MoW3Pt6Au6 (I4mm)

This crystal was built from Mo2Pt3Au3 (P4mm; itself made from MoPt3 by substitution) by replacing 75% of the Mo by W in an ordered pattern.

Method
Structure relaxed by PBE in the program VASP. Relaxed separately: the machine-learned potential MACE-MPA-0.

Computing times, on virtual CPUs of a shared server
Method | k-points | One run
PBE (VASP) | 5×5×5 | 2.5 min on 4 CPUs
r2SCAN (VASP) | 5×5×5 | 3.1 min on 6 CPUs
MACE-MPA-0 | n/a | 1.2 s on 1 CPU
One run is the wall time to compute the 16-atom cell from scratch, at fixed geometry with those k-points, plus any analysis of its bands, orbitals and charges, which differs between methods.

A machine-learned potential finds that this structure, once disturbed, distorts and gains at least 200 meV per atom. The density of states is a broadened average over interpolated bands, and can be 20% or more from the value at the Fermi level itself.

Properties
Method | Formation energy (eV/atom) | Volume per atom (Å³) | Bulk modulus (GPa) | Density of states within 0.4 eV of E_F (states/eV per atom)
PBE | 0.330 | 16.54 | n/a | 1.46
MACE-MPA-0 | 0.289 | 16.73 | 199 | n/a

It has no band gap in PBE, and the states at the Fermi level are mainly W d and Pt d.

Stability
At 0 K, MACE-MPA-0 finds no imaginary vibration in a supercell of 64 atoms. In PBE it is unstable against its elements.

Structure
The crystal is tetragonal (I4mm). Its primitive cell in POSCAR format:
MoW3Pt6Au6
1.0
-3.9797 3.9797 0
-3.9797 -3.9797 0
3.9797 0 8.3523
Mo W Pt Au
1 3 6 6
Direct
0.0039 0.0039 0.0078
0.5043 0.5043 0.0086
0.2427 0.2427 0.4853
0.7417 0.7417 0.4835
0.8733 0.8733 0.2474
0.3741 0.3741 0.2474
0.3741 0.8733 0.2474
0.8733 0.3741 0.2474
0.0101 0.5101 0.0203
0.5101 0.0101 0.0203
0.1266 0.1266 0.7525
0.626 0.626 0.7525
0.626 0.1266 0.7525
0.1266 0.626 0.7525
0.2436 0.7436 0.4871
0.7436 0.2436 0.4871